Relaxed structures: K3Ta2NbO9

In K3Ta2NbO9, one Nb atom in 4 was replaced by Ti, V or W. All runs used one cell of 60 atoms, in which the atoms and the lattice relaxed.

K3Ta2NbO9 (Cmmm), relaxed in r2SCAN:
{"group": "Cmmm", "cell": {"a": 5.646, "b": 16.938, "c": 3.992}, "sites": [["K", "2c", 0, 0.5, 0.5], ["K", "4j", 0, 0.1663, 0.5], ["Nb", "2a", 0, 0, 0], ["O", "2d", 0, 0, 0.5], ["O", "4e", 0.25, 0.25, 0], ["O", "4j", 0, 0.3333, 0.5], ["O", "8p", 0.2497, 0.4166, 0], ["Ta", "4i", 0, 0.3332, 0]]}

K3Ta2NbO9 (Cmmm), relaxed in r2SCAN+rVV10:
{"group": "Cmmm", "cell": {"a": 5.633, "b": 16.9, "c": 3.983}, "sites": [["K", "2c", 0, 0.5, 0.5], ["K", "4j", 0, 0.1663, 0.5], ["Nb", "2a", 0, 0, 0], ["O", "2d", 0, 0, 0.5], ["O", "4e", 0.25, 0.25, 0], ["O", "4j", 0, 0.3333, 0.5], ["O", "8p", 0.2497, 0.4166, 0], ["Ta", "4i", 0, 0.3332, 0]]}

Ti substituting for Nb in K3Ta2NbO9 (Cmmm), 1 in 4, spin-polarized, relaxed in r2SCAN:
{"group": "C2/m", "cell": {"a": 9.769, "b": 16.926, "c": 9.768, "beta": 109.44}, "sites": [["K", "4i", 0.1248, 0, 0.3745], ["K", "4i", 0.1256, 0.5, 0.8756], ["K", "8j", 0.1248, 0.1659, 0.8752], ["K", "8j", 0.1252, 0.3344, 0.3748], ["Nb", "2d", 0, 0.5, 0.5], ["Nb", "4i", 0.2433, 0, 0.7495], ["O", "4i", 0.1244, 0.5, 0.3751], ["O", "4i", 0.1249, 0, 0.8754], ["O", "8j", 0.1245, 0.083, 0.1245], ["O", "8j", 0.1245, 0.4162, 0.1245], ["O", "8j", 0.1248, 0.1666, 0.3749], ["O", "8j", 0.1248, 0.2498, 0.125], ["O", "8j", 0.1248, 0.0834, 0.6249], ["O", "8j", 0.1252, 0.25, 0.625], ["O", "8j", 0.1253, 0.3331, 0.8751], ["O", "8j", 0.1255, 0.4164, 0.6255], ["Ta", "4g", 0, 0.3345, 0], ["Ta", "4h", 0, 0.1701, 0.5], ["Ta", "8j", 0.2458, 0.1646, 0.2458], ["Ti", "2a", 0, 0, 0]]}

Ti substituting for Nb in K3Ta2NbO9 (Cmmm), 1 in 4, spin-polarized, relaxed in PBEsol:
{"group": "C2/m", "cell": {"a": 9.752, "b": 16.895, "c": 9.752, "beta": 109.44}, "sites": [["K", "4i", 0.1248, 0, 0.3744], ["K", "4i", 0.1258, 0.5, 0.8756], ["K", "8j", 0.1248, 0.1658, 0.8752], ["K", "8j", 0.1252, 0.3345, 0.3748], ["Nb", "2d", 0, 0.5, 0.5], ["Nb", "4i", 0.2438, 0, 0.7498], ["O", "4i", 0.1245, 0.5, 0.3751], ["O", "4i", 0.1248, 0, 0.8753], ["O", "8j", 0.1242, 0.0828, 0.1243], ["O", "8j", 0.1247, 0.4164, 0.1248], ["O", "8j", 0.1247, 0.1666, 0.3748], ["O", "8j", 0.1248, 0.2499, 0.125], ["O", "8j", 0.1249, 0.0834, 0.6248], ["O", "8j", 0.1253, 0.3332, 0.8752], ["O", "8j", 0.1253, 0.2501, 0.6251], ["O", "8j", 0.1254, 0.4165, 0.6253], ["Ta", "4g", 0, 0.3344, 0], ["Ta", "4h", 0, 0.1698, 0.5], ["Ta", "8j", 0.246, 0.1646, 0.246], ["Ti", "2a", 0, 0, 0]]}

Ti substituting for Nb in K3Ta2NbO9 (Cmmm), 1 in 4, spin-polarized, relaxed in r2SCAN+rVV10:
{"group": "C2/m", "cell": {"a": 9.746, "b": 16.883, "c": 9.746, "beta": 109.45}, "sites": [["K", "4i", 0.1247, 0, 0.3744], ["K", "4i", 0.1257, 0.5, 0.8756], ["K", "8j", 0.1247, 0.1659, 0.8752], ["K", "8j", 0.1252, 0.3343, 0.3748], ["Nb", "2d", 0, 0.5, 0.5], ["Nb", "4i", 0.2439, 0, 0.7499], ["O", "4i", 0.1245, 0.5, 0.3751], ["O", "4i", 0.1247, 0, 0.8754], ["O", "8j", 0.1244, 0.083, 0.1244], ["O", "8j", 0.1246, 0.4163, 0.1247], ["O", "8j", 0.1247, 0.0835, 0.6247], ["O", "8j", 0.1248, 0.1667, 0.3749], ["O", "8j", 0.1248, 0.2499, 0.125], ["O", "8j", 0.1252, 0.3331, 0.8751], ["O", "8j", 0.1253, 0.2501, 0.6251], ["O", "8j", 0.1255, 0.4164, 0.6254], ["Ta", "4g", 0, 0.3343, 0], ["Ta", "4h", 0, 0.1698, 0.5], ["Ta", "8j", 0.246, 0.1646, 0.246], ["Ti", "2a", 0, 0, 0]]}

V substituting for Nb in K3Ta2NbO9 (Cmmm), 1 in 4, relaxed in r2SCAN:
{"group": "C2/m", "cell": {"a": 9.742, "b": 16.881, "c": 9.742, "beta": 109.44}, "sites": [["K", "4i", 0.1234, 0, 0.3722], ["K", "4i", 0.1278, 0.5, 0.8769], ["K", "8j", 0.1245, 0.1654, 0.8756], ["K", "8j", 0.1252, 0.3339, 0.3747], ["Nb", "2d", 0, 0.5, 0.5], ["Nb", "4i", 0.2457, 0, 0.7458], ["O", "4i", 0.1158, 0, 0.8841], ["O", "4i", 0.127, 0.5, 0.373], ["O", "8j", 0.1225, 0.0815, 0.1224], ["O", "8j", 0.1233, 0.0829, 0.628], ["O", "8j", 0.1241, 0.3337, 0.8741], ["O", "8j", 0.1245, 0.2491, 0.1249], ["O", "8j", 0.1251, 0.4172, 0.6252], ["O", "8j", 0.1255, 0.2504, 0.6252], ["O", "8j", 0.1257, 0.1658, 0.3761], ["O", "8j", 0.1274, 0.4165, 0.1229], ["Ta", "4g", 0, 0.3349, 0], ["Ta", "4h", 0, 0.1709, 0.5], ["Ta", "8j", 0.245, 0.1644, 0.245], ["V", "2a", 0, 0, 0]]}

V substituting for Nb in K3Ta2NbO9 (Cmmm), 1 in 4, relaxed in PBEsol:
{"group": "C2/m", "cell": {"a": 9.726, "b": 16.849, "c": 9.725, "beta": 109.45}, "sites": [["K", "4i", 0.1234, 0, 0.3725], ["K", "4i", 0.1277, 0.5, 0.8768], ["K", "8j", 0.1244, 0.1653, 0.8756], ["K", "8j", 0.1253, 0.3341, 0.3747], ["Nb", "2d", 0, 0.5, 0.5], ["Nb", "4i", 0.2459, 0, 0.7472], ["O", "4i", 0.1168, 0, 0.883], ["O", "4i", 0.1269, 0.5, 0.3733], ["O", "8j", 0.122, 0.0812, 0.1219], ["O", "8j", 0.1232, 0.0832, 0.6276], ["O", "8j", 0.1243, 0.2491, 0.1246], ["O", "8j", 0.1243, 0.3339, 0.8743], ["O", "8j", 0.1253, 0.4172, 0.6253], ["O", "8j", 0.1256, 0.1658, 0.3758], ["O", "8j", 0.1258, 0.2507, 0.6256], ["O", "8j", 0.1276, 0.4167, 0.1233], ["Ta", "4g", 0, 0.3346, 0], ["Ta", "4h", 0, 0.1703, 0.5], ["Ta", "8j", 0.2455, 0.1644, 0.2455], ["V", "2a", 0, 0, 0]]}

V substituting for Nb in K3Ta2NbO9 (Cmmm), 1 in 4, relaxed in r2SCAN+rVV10:
{"group": "C2/m", "cell": {"a": 9.718, "b": 16.836, "c": 9.718, "beta": 109.45}, "sites": [["K", "4i", 0.1235, 0, 0.3726], ["K", "4i", 0.1276, 0.5, 0.8767], ["K", "8j", 0.1245, 0.1654, 0.8756], ["K", "8j", 0.1253, 0.334, 0.3747], ["Nb", "2d", 0, 0.5, 0.5], ["Nb", "4i", 0.2458, 0, 0.7472], ["O", "4i", 0.1168, 0, 0.8831], ["O", "4i", 0.1268, 0.5, 0.3733], ["O", "8j", 0.122, 0.0812, 0.1219], ["O", "8j", 0.1232, 0.0832, 0.6274], ["O", "8j", 0.1243, 0.2492, 0.1247], ["O", "8j", 0.1245, 0.3338, 0.8744], ["O", "8j", 0.1254, 0.4171, 0.6254], ["O", "8j", 0.1255, 0.1659, 0.3757], ["O", "8j", 0.1258, 0.2506, 0.6255], ["O", "8j", 0.1274, 0.4166, 0.1232], ["Ta", "4g", 0, 0.3345, 0], ["Ta", "4h", 0, 0.1704, 0.5], ["Ta", "8j", 0.2455, 0.1645, 0.2455], ["V", "2a", 0, 0, 0]]}

V substituting for Nb in K3Ta2NbO9 (Cmmm), 1 in 4, relaxed in HSE06:
{"group": "C2/m", "cell": {"a": 9.731, "b": 16.859, "c": 9.732, "beta": 109.46}, "sites": [["K", "4i", 0.1228, 0, 0.3714], ["K", "4i", 0.1283, 0.5, 0.8774], ["K", "8j", 0.1247, 0.1654, 0.8755], ["K", "8j", 0.1251, 0.3337, 0.3748], ["Nb", "2d", 0, 0.5, 0.5], ["Nb", "4i", 0.2466, 0, 0.7433], ["O", "4i", 0.1131, 0, 0.8868], ["O", "4i", 0.1275, 0.5, 0.3725], ["O", "8j", 0.1232, 0.0819, 0.123], ["O", "8j", 0.1235, 0.3337, 0.8735], ["O", "8j", 0.1237, 0.0823, 0.6293], ["O", "8j", 0.1243, 0.4176, 0.6244], ["O", "8j", 0.1249, 0.249, 0.1252], ["O", "8j", 0.1251, 0.2501, 0.6249], ["O", "8j", 0.1262, 0.1655, 0.3767], ["O", "8j", 0.1278, 0.4166, 0.1225], ["Ta", "4g", 0, 0.3355, 0], ["Ta", "4h", 0, 0.1716, 0.5], ["Ta", "8j", 0.2441, 0.164, 0.244], ["V", "2a", 0, 0, 0]]}

W substituting for Nb in K3Ta2NbO9 (Cmmm), 1 in 4, relaxed in r2SCAN:
{"group": "C2/m", "cell": {"a": 9.767, "b": 16.917, "c": 9.768, "beta": 109.48}, "sites": [["K", "4i", 0.1248, 0, 0.3745], ["K", "4i", 0.1255, 0.5, 0.8752], ["K", "8j", 0.1249, 0.3335, 0.3749], ["K", "8j", 0.1249, 0.1661, 0.8752], ["Nb", "2d", 0, 0.5, 0.5], ["Nb", "4i", 0.2478, 0.5, 0.2498], ["O", "4i", 0.1211, 0, 0.8789], ["O", "4i", 0.1259, 0.5, 0.3741], ["O", "8j", 0.1218, 0.0812, 0.1219], ["O", "8j", 0.1241, 0.0836, 0.6256], ["O", "8j", 0.1242, 0.2494, 0.1246], ["O", "8j", 0.1245, 0.1664, 0.3745], ["O", "8j", 0.1257, 0.3339, 0.8753], ["O", "8j", 0.1258, 0.2506, 0.6254], ["O", "8j", 0.1259, 0.4165, 0.1244], ["O", "8j", 0.1259, 0.4169, 0.6258], ["Ta", "4g", 0, 0.3328, 0], ["Ta", "4h", 0, 0.1656, 0.5], ["Ta", "8j", 0.2489, 0.3327, 0.7489], ["W", "2a", 0, 0, 0]]}

W substituting for Nb in K3Ta2NbO9 (Cmmm), 1 in 4, relaxed in PBEsol:
{"group": "C2/m", "cell": {"a": 9.751, "b": 16.888, "c": 9.752, "beta": 109.48}, "sites": [["K", "4i", 0.1249, 0, 0.3748], ["K", "4i", 0.1252, 0.5, 0.8752], ["K", "8j", 0.1249, 0.3336, 0.3749], ["K", "8j", 0.1251, 0.1662, 0.8751], ["Nb", "2d", 0, 0.5, 0.5], ["Nb", "4i", 0.2483, 0.5, 0.2501], ["O", "4i", 0.1213, 0, 0.8788], ["O", "4i", 0.1258, 0.5, 0.3741], ["O", "8j", 0.1219, 0.0813, 0.122], ["O", "8j", 0.1242, 0.0835, 0.6259], ["O", "8j", 0.1242, 0.2493, 0.1246], ["O", "8j", 0.1246, 0.1662, 0.3745], ["O", "8j", 0.1256, 0.334, 0.8753], ["O", "8j", 0.1257, 0.2506, 0.6253], ["O", "8j", 0.1258, 0.417, 0.6257], ["O", "8j", 0.1261, 0.4166, 0.1244], ["Ta", "4g", 0, 0.333, 0], ["Ta", "4h", 0, 0.1658, 0.5], ["Ta", "8j", 0.2491, 0.3328, 0.7491], ["W", "2a", 0, 0, 0]]}

W substituting for Nb in K3Ta2NbO9 (Cmmm), 1 in 4, relaxed in r2SCAN+rVV10:
{"group": "C2/m", "cell": {"a": 9.745, "b": 16.877, "c": 9.745, "beta": 109.48}, "sites": [["K", "4i", 0.1248, 0, 0.3747], ["K", "4i", 0.1254, 0.5, 0.8752], ["K", "8j", 0.1249, 0.3336, 0.3749], ["K", "8j", 0.125, 0.1662, 0.8752], ["Nb", "2d", 0, 0.5, 0.5], ["Nb", "4i", 0.2482, 0.5, 0.25], ["O", "4i", 0.1212, 0, 0.8789], ["O", "4i", 0.1258, 0.5, 0.3741], ["O", "8j", 0.1219, 0.0813, 0.122], ["O", "8j", 0.1241, 0.0836, 0.6257], ["O", "8j", 0.1242, 0.2493, 0.1246], ["O", "8j", 0.1245, 0.1663, 0.3745], ["O", "8j", 0.1257, 0.3339, 0.8753], ["O", "8j", 0.1257, 0.2506, 0.6253], ["O", "8j", 0.126, 0.4169, 0.6258], ["O", "8j", 0.126, 0.4165, 0.1243], ["Ta", "4g", 0, 0.3329, 0], ["Ta", "4h", 0, 0.1658, 0.5], ["Ta", "8j", 0.249, 0.3328, 0.749], ["W", "2a", 0, 0, 0]]}
